Relaxed structures: AlB3N4

Hydrostatic pressure was applied to AlB3N4. The atoms and the lattice relaxed at each pressure.

AlB3N4 (Imm2), at 1.5 GPa, relaxed in PBE+D3(BJ) (Quantum ESPRESSO):
{"group": "Imm2", "cell": {"a": 2.634, "b": 12.223, "c": 4.706}, "sites": [["Al", "2b", 0, 0.5, 0.0209], ["B", "2a", 0, 0, 0.0158], ["B", "4d", 0, 0.2507, 0.3189], ["N", "2a", 0, 0, 0.3057], ["N", "2b", 0, 0.5, 0.3816], ["N", "4d", 0, 0.2479, 0.6524]]}
